Crystal record: Dy2Co2In3 (Pnma)

The starting structure is that of Ce2Ru2In3 (Pnma), with Ce replaced by Dy, and Ru replaced by Co.

Method
VASP relaxed the atoms and the lattice in PBE, with PBE PAW potentials (Co, In_d, Dy_3), a 520 eV cutoff, Gaussian smearing of 0.1 eV and 2×6×4 k-points along the computed cell's own vectors. The spins are collinear and spin–orbit coupling is left out, so no moment has an orbital part. An atom's moment is the part within a sphere round it, so the atoms' moments needn't add up to the cell's.

Computing times, on virtual CPUs of a shared Intel Xeon server
Method | k-points | Work | Runs | Total CPU time
PBE (VASP) | 2×6×4 | 1 cell of 28 atoms, relaxed | 5 | 27 h
A total includes any relaxation, mostly from another method's geometry, and further runs for band edges, spin states, other properties or references, whose cells and meshes can differ.

The 4f electrons of Dy are frozen in the core, as in Dy³⁺, so no computed moment includes theirs. By Hund's rules the free ion has 10 μB, from spin and orbit together, and a crystal's field can lower that. The PBE formation energy is against the pure elements, each relaxed by the same method, and has no fitted corrections. In a test on known compounds, such values lay typically 0.05 eV per atom from measured enthalpies, and over 0.18 in one case of ten. It doesn't show whether the crystal is stable against other compounds.

Results
Property | Method and value
Net spin moment of the 28-atom cell, without the 4f electrons of Dy | PBE gives 0.01 μB
Formation energy | PBE gives −0.281 eV/atom
Volume | PBE gives 20.59 Å³ per atom

In PBE the state given has no atom with a moment of 0.1 μB or more, and no gap or one of under 0.1 eV. Its spins started with sizes of 2.5 μB on Co. The crystal was first relaxed from a start with parallel spins, and two other patterns of signs were then tried at that geometry. Both ended with much the same moments as the first. An order that wasn't tried may lie lower. The relaxation kept the symmetry of the atoms and their starting spins. Any distortions of under 0.02 Å were then averaged out.

Structure
The crystal is orthorhombic, Pnma (No. 62), with a = 18.122 Å, b = 4.283 Å, c = 7.428 Å. These and the sites are of the conventional cell, and the computed one has 28 atoms.

Element | Site | Position | Spin moment in PBE, without the 4f electrons of Dy (μB)
Co | 4c | 0.0514, 1/4, 0.2382 | 0.00
Co | 4c | 0.2712, 1/4, 0.0570 | 0.00
In | 4c | 0.1915, 1/4, 0.7560 | 0.00
In | 4c | 0.0277, 1/4, 0.8559 | 0.00
In | 4c | 0.1901, 1/4, 0.3563 | 0.00
Dy | 4c | 0.1451, 3/4, 0.0573 | 0.00
Dy | 4c | 0.4240, 1/4, 0.0229 | 0.00